Relaxed structures: LaNiSb

In LaNiSb, every Sb atom was replaced by As, Sn or Bi. Each began in the structure of LaNiSb, and the atoms and the lattice relaxed within its symmetry.

LaNiSb (P63/mmc), relaxed in LDA (VASP):
{"group": "P6_3/mmc", "cell": {"a": 4.334, "c": 8.276}, "sites": [["La", "2a", 0, 0, 0], ["Ni", "2c", "1/3", "2/3", 0.25], ["Sb", "2d", "1/3", "2/3", 0.75]]}

LaNiAs (P63/mmc), relaxed in LDA (VASP):
{"group": "P6_3/mmc", "cell": {"a": 4.092, "c": 8.045}, "sites": [["As", "2d", "1/3", "2/3", 0.75], ["La", "2a", 0, 0, 0], ["Ni", "2c", "1/3", "2/3", 0.25]]}

LaNiAs (P63/mmc), relaxed in HSE06 (our DFT code):
{"group": "P6_3/mmc", "cell": {"a": 4.185, "c": 8.045}, "sites": [["As", "2d", "1/3", "2/3", 0.75], ["La", "2a", 0, 0, 0], ["Ni", "2c", "1/3", "2/3", 0.25]]}

LaNiSn (P63/mmc), unstable to distortion according to a learned potential, relaxed in LDA (VASP):
{"group": "P6_3/mmc", "cell": {"a": 4.472, "c": 7.714}, "sites": [["La", "2a", 0, 0, 0], ["Ni", "2c", "1/3", "2/3", 0.25], ["Sn", "2d", "1/3", "2/3", 0.75]]}

LaNiSn (P63/mmc), unstable to distortion according to a learned potential, relaxed in HSE06 (our DFT code):
{"group": "P6_3/mmc", "cell": {"a": 4.569, "c": 7.836}, "sites": [["La", "2a", 0, 0, 0], ["Ni", "2c", "1/3", "2/3", 0.25], ["Sn", "2d", "1/3", "2/3", 0.75]]}

LaNiBi (P63/mmc), relaxed in LDA (VASP):
{"group": "P6_3/mmc", "cell": {"a": 4.452, "c": 8.216}, "sites": [["Bi", "2d", "1/3", "2/3", 0.75], ["La", "2a", 0, 0, 0], ["Ni", "2c", "1/3", "2/3", 0.25]]}

LaNiBi (P63/mmc), relaxed in HSE06 (our DFT code):
{"group": "P6_3/mmc", "cell": {"a": 4.531, "c": 8.347}, "sites": [["Bi", "2d", "1/3", "2/3", 0.75], ["La", "2a", 0, 0, 0], ["Ni", "2c", "1/3", "2/3", 0.25]]}

LaNiBi (P63/mmc), relaxed in optB88-vdW (SIESTA):
{"group": "P6_3/mmc", "cell": {"a": 4.55, "c": 8.334}, "sites": [["Bi", "2d", "1/3", "2/3", 0.75], ["La", "2a", 0, 0, 0], ["Ni", "2c", "1/3", "2/3", 0.25]]}

LaNiBi (P63/mmc), held on the lattice of LaNiSb, spin-polarized, relaxed in PBEsol (our DFT code):
{"group": "P6_3/mmc", "cell": {"a": 4.365, "c": 8.341}, "sites": [["Bi", "2d", "1/3", "2/3", 0.75], ["La", "2a", 0, 0, 0], ["Ni", "2c", "1/3", "2/3", 0.25]]}

LaNiBi (P63/mmc), held on the lattice of LaNiSb, spin-polarized, relaxed in LDA (VASP):
{"group": "P6_3/mmc", "cell": {"a": 4.334, "c": 8.277}, "sites": [["Bi", "2d", "1/3", "2/3", 0.75], ["La", "2a", 0, 0, 0], ["Ni", "2c", "1/3", "2/3", 0.25]]}

LaNiBi (P63/mmc), held on the lattice of LaNiSb, spin-polarized, relaxed in r2SCAN (our DFT code):
{"group": "P6_3/mmc", "cell": {"a": 4.398, "c": 8.535}, "sites": [["Bi", "2d", "1/3", "2/3", 0.75], ["La", "2a", 0, 0, 0], ["Ni", "2c", "1/3", "2/3", 0.25]]}
